Relaxed structures: CaLa2MnO6

In CaLa2MnO6, every Ca atom was replaced by Co, Ni, Zn or Cd. Each began in the structure of CaLa2MnO6, and the atoms and the lattice relaxed within its symmetry.

CaLa2MnO6 (R-3), spin-polarized, relaxed in AM05 (VASP):
{"group": "R-3", "cell": {"a": 5.771, "c": 13.378}, "sites": [["Ca", "3a", 0, 0, 0], ["La", "6c", 0, 0, 0.2603], ["Mn", "3b", 0, 0, 0.5], ["O", "18f", 0.0404, 0.4292, 0.2488]]}

CaLa2MnO6 (R-3), spin-polarized, relaxed in optPBE-vdW (VASP):
{"group": "R-3", "cell": {"a": 5.837, "c": 13.584}, "sites": [["Ca", "3a", 0, 0, 0], ["La", "6c", 0, 0, 0.2587], ["Mn", "3b", 0, 0, 0.5], ["O", "18f", 0.039, 0.4288, 0.2481]]}

CaLa2MnO6 (R-3), spin-polarized, relaxed in r2SCAN (our DFT code):
{"group": "R-3", "cell": {"a": 5.779, "c": 13.495}, "sites": [["Ca", "3a", 0, 0, 0], ["La", "6c", 0, 0, 0.2578], ["Mn", "3b", 0, 0, 0.5], ["O", "18f", 0.0388, 0.4314, 0.2477]]}

CaLa2MnO6 (R-3), spin-polarized, relaxed in HSE06 (our DFT code):
{"group": "R-3", "cell": {"a": 5.776, "c": 13.472}, "sites": [["Ca", "3a", 0, 0, 0], ["La", "6c", 0, 0, 0.2597], ["Mn", "3b", 0, 0, 0.5], ["O", "18f", 0.0411, 0.4307, 0.2481]]}

CaLa2MnO6 (R-3), spin-polarized, relaxed in WC (SIESTA):
{"group": "R-3", "cell": {"a": 5.761, "c": 13.372}, "sites": [["Ca", "3a", 0, 0, 0], ["La", "6c", 0, 0, 0.2577], ["Mn", "3b", 0, 0, 0.5], ["O", "18f", 0.0379, 0.4326, 0.2481]]}

CoLa2MnO6 (R-3), spin-polarized, relaxed in PBEsol (our DFT code):
{"group": "R-3", "cell": {"a": 5.466, "c": 13.09}, "sites": [["Co", "3a", 0, 0, 0], ["La", "6c", 0, 0, 0.2499], ["Mn", "3b", 0, 0, 0.5], ["O", "18f", 0.0085, 0.4489, 0.2488]]}

CoLa2MnO6 (R-3), spin-polarized, relaxed in AM05 (VASP):
{"group": "R-3", "cell": {"a": 5.47, "c": 13.103}, "sites": [["Co", "3a", 0, 0, 0], ["La", "6c", 0, 0, 0.2499], ["Mn", "3b", 0, 0, 0.5], ["O", "18f", 0.0074, 0.4473, 0.249]]}

CoLa2MnO6 (R-3), spin-polarized, relaxed in WC (SIESTA):
{"group": "R-3", "cell": {"a": 5.479, "c": 13.13}, "sites": [["Co", "3a", 0, 0, 0], ["La", "6c", 0, 0, 0.2499], ["Mn", "3b", 0, 0, 0.5], ["O", "18f", 0.0081, 0.4516, 0.2489]]}

NiLa2MnO6 (R-3), spin-polarized, relaxed in PBEsol (our DFT code):
{"group": "R-3", "cell": {"a": 5.466, "c": 13.051}, "sites": [["La", "6c", 0, 0, 0.2498], ["Mn", "3b", 0, 0, 0.5], ["Ni", "3a", 0, 0, 0], ["O", "18f", 0.0094, 0.447, 0.2488]]}

NiLa2MnO6 (R-3), spin-polarized, relaxed in optPBE-vdW (VASP):
{"group": "R-3", "cell": {"a": 5.565, "c": 13.26}, "sites": [["La", "6c", 0, 0, 0.2499], ["Mn", "3b", 0, 0, 0.5], ["Ni", "3a", 0, 0, 0], ["O", "18f", 0.011, 0.4426, 0.2487]]}

NiLa2MnO6 (R-3), spin-polarized, relaxed in HSE06 (our DFT code):
{"group": "R-3", "cell": {"a": 5.506, "c": 13.168}, "sites": [["La", "6c", 0, 0, 0.2503], ["Mn", "3b", 0, 0, 0.5], ["Ni", "3a", 0, 0, 0], ["O", "18f", 0.0147, 0.4456, 0.248]]}

ZnLa2MnO6 (R-3), spin-polarized, relaxed in optPBE-vdW (VASP):
{"group": "R-3", "cell": {"a": 5.621, "c": 13.35}, "sites": [["La", "6c", 0, 0, 0.251], ["Mn", "3b", 0, 0, 0.5], ["O", "18f", 0.018, 0.4387, 0.248], ["Zn", "3a", 0, 0, 0]]}

ZnLa2MnO6 (R-3), spin-polarized, relaxed in r2SCAN (our DFT code):
{"group": "R-3", "cell": {"a": 5.547, "c": 13.266}, "sites": [["La", "6c", 0, 0, 0.2505], ["Mn", "3b", 0, 0, 0.5], ["O", "18f", 0.0165, 0.4444, 0.2478], ["Zn", "3a", 0, 0, 0]]}

ZnLa2MnO6 (R-3), spin-polarized, relaxed in HSE06 (our DFT code):
{"group": "R-3", "cell": {"a": 5.546, "c": 13.235}, "sites": [["La", "6c", 0, 0, 0.251], ["Mn", "3b", 0, 0, 0.5], ["O", "18f", 0.0189, 0.4423, 0.2476], ["Zn", "3a", 0, 0, 0]]}

CdLa2MnO6 (R-3), spin-polarized, relaxed in optPBE-vdW (VASP):
{"group": "R-3", "cell": {"a": 5.852, "c": 13.503}, "sites": [["Cd", "3a", 0, 0, 0], ["La", "6c", 0, 0, 0.2582], ["Mn", "3b", 0, 0, 0.5], ["O", "18f", 0.0415, 0.4266, 0.2486]]}

CdLa2MnO6 (R-3), spin-polarized, relaxed in r2SCAN (our DFT code):
{"group": "R-3", "cell": {"a": 5.772, "c": 13.414}, "sites": [["Cd", "3a", 0, 0, 0], ["La", "6c", 0, 0, 0.2565], ["Mn", "3b", 0, 0, 0.5], ["O", "18f", 0.0388, 0.4301, 0.248]]}
